Relaxed structures: Sb2AsP9

In Sb2AsP9, every P atom was replaced by N or Bi. Each began in the structure of Sb2AsP9, and the atoms and the lattice relaxed within its symmetry.

Sb2AsP9 (P1), relaxed in rev-vdW-DF2 (VASP):
12
Lattice="2.0809 -3.6321 -3.5432 -4.2721 3.6077 -3.4501 6.3641 3.6292 -0.0629" pbc="T T T"
P 0.971 1.799 -6.984
Sb 4.19 3.6 -6.658
P -0.094 -0.032 -4.591
P -0.201 3.623 -4.645
P 3.29 5.435 -4.604
P 3.244 1.732 -4.521
P -1.079 1.795 -3.481
P 5.279 1.793 -3.503
As 2.134 -0.01 -3.242
Sb 2.068 3.618 -3.185
P 4.115 3.628 -1.119
P 1.128 1.878 -0.984

Sb2AsBi9 (P1), relaxed in rev-vdW-DF2 (VASP):
12
Lattice="2.5703 -4.4675 -3.9873 -5.219 4.4309 -3.8328 7.7843 4.4443 -0.0969" pbc="T T T"
Sb 5.178 4.402 -7.573
Bi 1.229 2.191 -7.525
Bi -0.039 4.441 -5.253
Bi 3.826 6.675 -5.283
Bi 0.142 -0.034 -5.184
Bi 3.761 2.093 -5.224
As 2.599 -0.044 -3.711
Bi 6.453 2.214 -3.676
Sb 2.559 4.429 -3.696
Bi -1.311 2.184 -3.585
Bi 5.25 4.453 -1.333
Bi 1.189 2.309 -1.242

Sb2AsBi9 (P1), relaxed in r2SCAN+rVV10 (our DFT code):
12
Lattice="2.5431 -4.4282 -4.0368 -5.1653 4.3912 -3.8804 7.715 4.4149 -0.1007" pbc="T T T"
Sb 5.13 4.379 -7.704
Bi 1.227 2.179 -7.632
Bi 3.736 2.081 -5.276
Bi -0.038 4.408 -5.286
Bi 3.796 6.611 -5.316
Bi 0.13 -0.032 -5.23
As 2.57 -0.031 -3.81
Sb 2.536 4.387 -3.769
Bi 6.407 2.2 -3.737
Bi -1.283 2.163 -3.645
Bi 5.196 4.423 -1.323
Bi 1.182 2.295 -1.236

Sb2AsBi9 (P1), relaxed in LDA (SIESTA):
12
Lattice="2.5419 -4.414 -3.8681 -5.1559 4.3785 -3.7156 7.6905 4.3894 -0.0972" pbc="T T T"
Bi 1.217 2.164 -7.287
Sb 5.122 4.343 -7.32
Bi 3.718 2.067 -5.083
Bi -0.04 4.389 -5.116
Bi 3.781 6.6 -5.149
Bi 0.139 -0.031 -5.042
As 2.576 -0.051 -3.576
Bi 6.371 2.192 -3.553
Sb 2.534 4.378 -3.57
Bi -1.3 2.16 -3.464
Bi 5.185 4.403 -1.311
Bi 1.179 2.271 -1.224
